Relaxed structures: Cs2PtCl6

In Cs2PtCl6, one Cl atom in 24 was replaced by S, Se or Te. All runs used one cell of 36 atoms, in which the atoms and the lattice relaxed.

S substituting for Cl in Cs2PtCl6 (Fm-3m), 1 in 24, spin-polarized, relaxed in PBE:
{"group": "P4mm", "cell": {"a": 10.61, "c": 10.574}, "sites": [["Cl", "1a", 0, 0, 0.2241], ["Cl", "1a", 0, 0, 0.7791], ["Cl", "1b", 0.5, 0.5, 0.2237], ["Cl", "2c", 0, 0.5, 0.2785], ["Cl", "2c", 0, 0.5, 0.7236], ["Cl", "4e", 0, 0.2218, 0.0018], ["Cl", "4e", 0, 0.2782, 0.5006], ["Cl", "4f", 0.2218, 0.5, 0.5015], ["Cl", "4f", 0.2777, 0.5, 0.9948], ["Cs", "4d", 0.2468, 0.2468, 0.7496], ["Cs", "4d", 0.2525, 0.2525, 0.2501], ["Pt", "1a", 0, 0, 0.0019], ["Pt", "1b", 0.5, 0.5, 0.9932], ["Pt", "2c", 0, 0.5, 0.5012], ["S", "1b", 0.5, 0.5, 0.7774]]}

Se substituting for Cl in Cs2PtCl6 (Fm-3m), 1 in 24, spin-polarized, relaxed in PBE:
{"group": "P4mm", "cell": {"a": 10.652, "c": 10.527}, "sites": [["Cl", "1a", 0, 0, 0.2268], ["Cl", "1a", 0, 0, 0.7797], ["Cl", "1b", 0.5, 0.5, 0.2245], ["Cl", "2c", 0, 0.5, 0.2784], ["Cl", "2c", 0, 0.5, 0.7255], ["Cl", "4e", 0, 0.2209, 0.0037], ["Cl", "4e", 0, 0.2791, 0.5011], ["Cl", "4f", 0.2211, 0.5, 0.5028], ["Cl", "4f", 0.2787, 0.5, 0.9922], ["Cs", "4d", 0.2439, 0.2439, 0.7504], ["Cs", "4d", 0.2538, 0.2538, 0.2501], ["Pt", "1a", 0, 0, 0.0038], ["Pt", "1b", 0.5, 0.5, 0.9915], ["Pt", "2c", 0, 0.5, 0.502], ["Se", "1b", 0.5, 0.5, 0.7608]]}

Se substituting for Cl in Cs2PtCl6 (Fm-3m), 1 in 24, spin-polarized, relaxed in r2SCAN:
{"group": "P4mm", "cell": {"a": 10.401, "c": 10.259}, "sites": [["Cl", "1a", 0, 0, 0.2315], ["Cl", "1a", 0, 0, 0.7754], ["Cl", "1b", 0.5, 0.5, 0.2291], ["Cl", "2c", 0, 0.5, 0.2737], ["Cl", "2c", 0, 0.5, 0.7299], ["Cl", "4e", 0, 0.225, 0.0039], ["Cl", "4e", 0, 0.275, 0.5005], ["Cl", "4f", 0.2251, 0.5, 0.5031], ["Cl", "4f", 0.2747, 0.5, 0.9926], ["Cs", "4d", 0.2441, 0.2441, 0.7504], ["Cs", "4d", 0.2535, 0.2535, 0.25], ["Pt", "1a", 0, 0, 0.004], ["Pt", "1b", 0.5, 0.5, 0.9912], ["Pt", "2c", 0, 0.5, 0.5018], ["Se", "1b", 0.5, 0.5, 0.7558]]}

Te substituting for Cl in Cs2PtCl6 (Fm-3m), 1 in 24, spin-polarized, relaxed in PBE:
{"group": "P4mm", "cell": {"a": 10.745, "c": 10.388}, "sites": [["Cl", "1a", 0, 0, 0.2345], ["Cl", "1a", 0, 0, 0.7815], ["Cl", "1b", 0.5, 0.5, 0.2223], ["Cl", "2c", 0, 0.5, 0.2777], ["Cl", "2c", 0, 0.5, 0.7308], ["Cl", "4e", 0, 0.219, 0.0088], ["Cl", "4e", 0, 0.2809, 0.5023], ["Cl", "4f", 0.2199, 0.5, 0.5073], ["Cl", "4f", 0.2809, 0.5, 0.9828], ["Cs", "4d", 0.2387, 0.2387, 0.7518], ["Cs", "4d", 0.2566, 0.2566, 0.2509], ["Pt", "1a", 0, 0, 0.009], ["Pt", "1b", 0.5, 0.5, 0.9823], ["Pt", "2c", 0, 0.5, 0.5043], ["Te", "1b", 0.5, 0.5, 0.7286]]}
